Relaxed structures: CsNaLaRuO6

In CsNaLaRuO6, every Na atom was replaced by Li or Rb. Each began in the structure of CsNaLaRuO6, and the atoms and the lattice relaxed within its symmetry.

CsNaLaRuO6 (F-43m), relaxed in SCAN+rVV10 (VASP):
{"group": "F-43m", "cell": {"a": 8.511}, "sites": [["Cs", "4c", 0.25, 0.25, 0.25], ["La", "4a", 0, 0, 0], ["Na", "4d", 0.25, 0.25, 0.75], ["O", "24f", 0, 0, 0.2793], ["Ru", "4b", 0, 0, 0.5]]}

CsLiLaRuO6 (F-43m), unstable to distortion according to a learned potential, relaxed in PBEsol (VASP):
{"group": "F-43m", "cell": {"a": 8.479}, "sites": [["Cs", "4c", 0.25, 0.25, 0.25], ["La", "4a", 0, 0, 0], ["Li", "4d", 0.25, 0.25, 0.75], ["O", "24f", 0, 0, 0.2786], ["Ru", "4b", 0, 0, 0.5]]}

CsLiLaRuO6 (F-43m), unstable to distortion according to a learned potential, relaxed in SCAN+rVV10 (VASP):
{"group": "F-43m", "cell": {"a": 8.502}, "sites": [["Cs", "4c", 0.25, 0.25, 0.25], ["La", "4a", 0, 0, 0], ["Li", "4d", 0.25, 0.25, 0.75], ["O", "24f", 0, 0, 0.2792], ["Ru", "4b", 0, 0, 0.5]]}

CsRbLaRuO6 (F-43m), relaxed in PBEsol (VASP):
{"group": "F-43m", "cell": {"a": 8.551}, "sites": [["Cs", "4c", 0.25, 0.25, 0.25], ["La", "4a", 0, 0, 0], ["O", "24f", 0, 0, 0.2794], ["Rb", "4d", 0.25, 0.25, 0.75], ["Ru", "4b", 0, 0, 0.5]]}

CsRbLaRuO6 (F-43m), relaxed in SCAN+rVV10 (VASP):
{"group": "F-43m", "cell": {"a": 8.57}, "sites": [["Cs", "4c", 0.25, 0.25, 0.25], ["La", "4a", 0, 0, 0], ["O", "24f", 0, 0, 0.28], ["Rb", "4d", 0.25, 0.25, 0.75], ["Ru", "4b", 0, 0, 0.5]]}
